Sb2S2Te (I41md)

This crystal was built from Ga2S2Te (I41md) by replacing Ga by Sb.

GPAW relaxed the cell in PBEsol, with GPAW's PBE PAW data sets, plane waves to 550 eV, Gaussian smearing of 0.1 eV. That geometry also served for the hybrid HSE06@PBE (GPAW). A copy was also relaxed with the machine-learned potential MACE-MPA-0.

Computing times, on virtual CPUs of a shared server
Method | k-points | One run
PBEsol (GPAW) | 6×6×6 | 5.3 min on 4 CPUs
r2SCAN (VASP) | 6×6×6 | not given
HSE06@PBE (GPAW) | 4×4×4 | 15 min on 6 CPUs
MACE-MPA-0 | n/a | under 1 s on 1 CPU
One run is the wall time to compute the 10-atom cell from scratch, at fixed geometry with those k-points, plus any analysis of its bands, orbitals and charges, which differs between methods.

The cell's proportions changed by 38% as it relaxed. A machine-learned potential finds that this structure, once disturbed, distorts and gains at least 37 meV per atom. Spin-orbit coupling is left out of the properties listed below, though the crystal holds Te. The formation energy's elemental references include the S8 molecule. In PBEsol, the conduction edge lies off the points of symmetry and was only roughly located, which at times puts the electron mass 10% or more off.

The crystal is tetragonal (I41md). Its primitive cell in POSCAR format:
Sb2S2Te
1.0
-3.3335 3.3335 -6.581
3.3335 -3.3335 -6.581
-3.3335 -3.3335 6.581
S Sb Te
4 4 2
Direct
0.605 0.8446 0.2396
0.1154 0.855 0.2604
0.5946 0.855 0.7396
0.605 0.3654 0.7604
0.3219 0.0856 0.2363
0.8356 0.0993 0.2637
0.8493 0.0856 0.7637
0.8356 0.5719 0.7363
0.0272 0.5272 0.5
0.2772 0.2772 0

At 0 K, MACE-MPA-0 finds a vibration that is very soft or unstable.

Method | Band gap (eV) | Formation energy (eV/atom) | Volume per atom (Å³) | Harmonic-mean electron mass (m_e)
PBEsol | 0.97 | −0.052 | 29.25 | 0.563
HSE06@PBE | 1.51 | n/a | n/a | n/a
MACE-MPA-0 | n/a | −0.088 | 34.82 | n/a

In PBEsol the gap is indirect; the valence edge is mainly S p and Te p; the conduction edge is mainly Sb p and S p. PBE in the program VASP disagrees on the harmonic-mean electron mass, giving 2.332 m_e.